Relaxed structures: InGa3Al2N6

One point defect at a time was put into InGa3Al2N6: N vacancy (next to 2 Al, 1 Ga and 1 In); In-on-Al antisite; In-on-Ga antisite. The perfect cell has 36 atoms. Its lattice was held, and the atoms relaxed.

InGa3Al2N6 (P31m), relaxed in HSE06:
{"group": "P31m", "cell": {"a": 5.569, "c": 5.183}, "sites": [["Al", "2b", "1/3", "2/3", 0.0038], ["Ga", "3c", 0, 0.3431, 0.5006], ["In", "1a", 0, 0, 0.0061], ["N", "1a", 0, 0, 0.5883], ["N", "2b", "1/3", "2/3", 0.6365], ["N", "3c", 0, 0.3678, 0.1244]]}

A neutral N vacancy (next to 2 Al, 1 Ga and 1 In) in InGa3Al2N6 (P31m), 36-atom cell, spin-polarized, relaxed in HSE06:
35
Lattice="-5.569 0 -5.1827 2.7845 4.8229 -5.1827 2.7845 -4.8229 -5.1827" pbc="T T T"
N 0.035 0 -13.325
N -1.764 -3.067 -11.008
N 1.059 -1.78 -11.001
N -2.051 0 -11.002
N 1.059 1.78 -11.001
N -1.764 3.067 -11.008
Al -2.771 -1.62 -10.38
In 0.01 0 -10.428
In 5.418 0 -10.368
Al -2.771 1.62 -10.38
N -0.004 -3.188 -8.507
N -2.792 -1.607 -8.477
N 2.795 -1.596 -8.492
N -2.792 1.607 -8.477
N 2.795 1.596 -8.492
N -0.004 3.188 -8.507
N 0.002 0 -8.252
Ga -1.815 -3.163 -7.776
Ga 0.957 -1.646 -7.802
Ga -1.907 0 -7.791
Ga 3.687 0 -7.771
Ga 0.957 1.646 -7.802
Ga -1.815 3.163 -7.776
N 1.039 -1.778 -5.848
N -2.035 0 -5.841
N 1.039 1.778 -5.848
Al 0.024 -3.186 -5.197
Al -2.787 -1.598 -5.215
In -0.004 0 -5.207
Al -2.787 1.598 -5.215
Al 0.024 3.186 -5.197
N -0.039 0 -3.039
Ga 0.949 -1.641 -2.58
Ga -1.986 0 -2.555
Ga 0.949 1.641 -2.58

A neutral N vacancy (next to 2 Al, 1 Ga and 1 In) in InGa3Al2N6 (P31m), 36-atom cell, spin-polarized, relaxed in r2SCAN:
35
Lattice="-5.5715 0 -5.1913 2.7857 4.825 -5.1913 2.7857 -4.825 -5.1913" pbc="T T T"
N 0.033 0 -13.344
N -1.763 -3.066 -11.027
N 1.065 -1.785 -11.023
N -2.059 0 -11.021
N 1.065 1.785 -11.023
N -1.763 3.066 -11.027
Al -2.772 -1.621 -10.398
In 0.01 0 -10.446
In 5.403 0 -10.392
Al -2.772 1.621 -10.398
N -0.004 -3.189 -8.524
N -2.793 -1.608 -8.494
N 2.796 -1.597 -8.505
N -2.793 1.608 -8.494
N 2.796 1.597 -8.505
N -0.004 3.189 -8.524
N 0.003 0 -8.26
Ga -1.816 -3.164 -7.79
Ga 0.957 -1.649 -7.813
Ga -1.909 0 -7.802
Ga 3.686 0 -7.78
Ga 0.957 1.649 -7.813
Ga -1.816 3.164 -7.79
N 1.044 -1.783 -5.86
N -2.042 0 -5.854
N 1.044 1.783 -5.86
Al 0.026 -3.185 -5.202
Al -2.789 -1.598 -5.224
In -0.004 0 -5.218
Al -2.789 1.598 -5.224
Al 0.026 3.185 -5.202
N -0.037 0 -3.042
Ga 0.951 -1.642 -2.582
Ga -1.986 0 -2.552
Ga 0.951 1.642 -2.582

A neutral In-on-Al antisite in InGa3Al2N6 (P31m), 36-atom cell, relaxed in HSE06:
{"group": "R3", "cell": {"a": 9.646, "c": 15.548}, "sites": [["Al", "3a", 0, 0, 0.3322], ["Al", "3a", 0, 0, 0.6653], ["Al", "9b", 0.0014, 0.6635, 0.9987], ["Ga", "9b", 0.104, 0.8852, 0.4995], ["Ga", "9b", 0.1065, 0.8845, 0.1696], ["Ga", "9b", 0.1068, 0.8842, 0.8304], ["In", "3a", 0, 0, 0.9998], ["In", "9b", 0.0024, 0.3346, 0.3316], ["N", "3a", 0, 0, 0.1343], ["N", "3a", 0, 0, 0.4548], ["N", "3a", 0, 0, 0.7881], ["N", "9b", 0.0002, 0.665, 0.787], ["N", "9b", 0.0017, 0.3345, 0.1364], ["N", "9b", 0.087, 0.8765, 0.6251], ["N", "9b", 0.091, 0.8796, 0.2936], ["N", "9b", 0.0987, 0.867, 0.9533]]}

A neutral In-on-Al antisite in InGa3Al2N6 (P31m), 36-atom cell, relaxed in PBEsol:
{"group": "R3", "cell": {"a": 9.646, "c": 15.596}, "sites": [["Al", "3a", 0, 0, 0.3322], ["Al", "3a", 0, 0, 0.6652], ["Al", "9b", 0.0012, 0.6635, 0.9988], ["Ga", "9b", 0.1041, 0.8852, 0.4996], ["Ga", "9b", 0.1067, 0.8844, 0.1698], ["Ga", "9b", 0.1068, 0.8845, 0.8304], ["In", "3a", 0, 0, 0.0003], ["In", "9b", 0.0022, 0.3348, 0.3319], ["N", "3a", 0, 0, 0.1347], ["N", "3a", 0, 0, 0.4548], ["N", "3a", 0, 0, 0.7879], ["N", "9b", 0.0003, 0.6651, 0.7871], ["N", "9b", 0.0018, 0.3345, 0.1364], ["N", "9b", 0.0871, 0.8765, 0.6248], ["N", "9b", 0.0911, 0.8796, 0.2934], ["N", "9b", 0.0987, 0.867, 0.9529]]}

A neutral In-on-Al antisite in InGa3Al2N6 (P31m), 36-atom cell, relaxed in r2SCAN:
{"group": "R3", "cell": {"a": 9.65, "c": 15.574}, "sites": [["Al", "3a", 0, 0, 0.6655], ["Al", "3a", 0, 0, 0.9985], ["Al", "9b", 0.0014, 0.6633, 0.332], ["Ga", "9b", 0.1038, 0.8851, 0.8329], ["Ga", "9b", 0.1065, 0.8844, 0.5031], ["Ga", "9b", 0.1066, 0.8842, 0.1638], ["In", "3a", 0, 0, 0.3333], ["In", "9b", 0.0022, 0.3349, 0.6649], ["N", "3a", 0, 0, 0.1212], ["N", "3a", 0, 0, 0.468], ["N", "3a", 0, 0, 0.788], ["N", "9b", 0.0003, 0.665, 0.1202], ["N", "9b", 0.0018, 0.3346, 0.4701], ["N", "9b", 0.0861, 0.876, 0.9583], ["N", "9b", 0.0907, 0.8796, 0.6269], ["N", "9b", 0.0981, 0.8663, 0.2863]]}

A neutral In-on-Ga antisite in InGa3Al2N6 (P31m), 36-atom cell, relaxed in HSE06:
36
Lattice="-5.569 0 -5.1827 2.7845 4.8229 -5.1827 2.7845 -4.8229 -5.1827" pbc="T T T"
N 0.008 0 -13.393
N -1.767 -3.049 -11.025
N 1.035 -1.766 -11.019
N -2.048 0 -11.01
N 1.035 1.766 -11.019
N -1.767 3.049 -11.025
N 3.532 0 -10.859
In 0.002 0 -10.396
Al 2.781 -1.618 -10.347
Al 2.781 1.618 -10.347
N -0.067 -3.095 -8.537
N -2.783 -1.606 -8.488
N 2.776 -1.618 -8.456
N -2.783 1.606 -8.488
N 2.776 1.618 -8.456
N -0.067 3.095 -8.537
N -0.006 0 -8.226
Ga -1.845 -3.149 -7.779
Ga 0.946 -1.634 -7.774
Ga -1.916 0 -7.781
Ga 3.657 0 -7.779
Ga 0.946 1.634 -7.774
Ga -1.845 3.149 -7.779
N 1.024 -1.785 -5.83
N -2.054 0 -5.816
N 1.024 1.785 -5.83
Al -2.794 -1.631 -5.229
Al 2.785 -1.609 -5.208
In -5.539 0 -5.181
In 0.016 0 -5.249
Al -2.794 1.631 -5.229
Al 2.785 1.609 -5.208
N 0.13 0 -3.106
Ga 0.976 -1.658 -2.599
In -1.915 0 -2.602
Ga 0.976 1.658 -2.599

A neutral In-on-Ga antisite in InGa3Al2N6 (P31m), 36-atom cell, relaxed in PBEsol:
36
Lattice="-5.5689 0 -5.1985 2.7845 4.8228 -5.1985 2.7845 -4.8228 -5.1985" pbc="T T T"
N 0.007 0 -13.434
N -1.768 -3.049 -11.063
N 1.035 -1.765 -11.057
N 1.035 1.765 -11.057
N -1.768 3.049 -11.063
N -2.046 0 -11.047
N 3.533 0 -10.892
Al 2.78 -1.62 -10.377
In 0.002 0 -10.422
Al 2.78 1.62 -10.377
N -0.069 -3.091 -8.565
N -0.069 3.091 -8.565
N -2.783 -1.606 -8.514
N 2.776 -1.617 -8.481
N -2.783 1.606 -8.514
N 2.776 1.617 -8.481
N -0.005 0 -8.251
Ga -1.845 -3.15 -7.8
Ga 0.946 -1.634 -7.794
Ga -1.915 0 -7.804
Ga 3.658 0 -7.8
Ga 0.946 1.634 -7.794
Ga -1.845 3.15 -7.8
N 1.024 -1.785 -5.852
N 1.024 1.785 -5.852
N -2.054 0 -5.84
In 0.014 0 -5.261
Al -2.794 -1.63 -5.246
Al 2.785 -1.609 -5.223
In -5.538 0 -5.193
Al -2.794 1.63 -5.246
Al 2.785 1.609 -5.223
N 0.134 0 -3.116
Ga 0.976 -1.658 -2.604
In -1.915 0 -2.606
Ga 0.976 1.658 -2.604

A neutral In-on-Ga antisite in InGa3Al2N6 (P31m), 36-atom cell, relaxed in r2SCAN:
36
Lattice="-5.5715 0 -5.1913 2.7857 4.825 -5.1913 2.7857 -4.825 -5.1913" pbc="T T T"
N 0.008 0 -13.41
N -1.765 -3.045 -11.046
N 1.039 -1.772 -11.039
N -2.055 0 -11.029
N 1.039 1.772 -11.039
N -1.765 3.045 -11.046
N 3.528 0 -10.874
Al 2.782 -1.619 -10.363
In 0.002 0 -10.413
Al 2.782 1.619 -10.363
N -0.069 -3.091 -8.556
N -0.069 3.091 -8.556
N -2.784 -1.607 -8.505
N 2.777 -1.619 -8.471
N -2.784 1.607 -8.505
N 2.777 1.619 -8.471
N -0.006 0 -8.233
Ga -1.845 -3.149 -7.79
Ga 0.947 -1.636 -7.784
Ga -1.918 0 -7.792
Ga 3.657 0 -7.789
Ga 0.947 1.636 -7.784
Ga -1.845 3.149 -7.79
N 1.027 -1.792 -5.841
N -2.063 0 -5.827
N 1.027 1.792 -5.841
In 0.015 0 -5.26
Al -2.796 -1.633 -5.239
Al 2.786 -1.609 -5.217
In -5.54 0 -5.19
Al -2.796 1.633 -5.239
Al 2.786 1.609 -5.217
N 0.137 0 -3.108
Ga 0.978 -1.66 -2.602
In -1.916 0 -2.606
Ga 0.978 1.66 -2.602
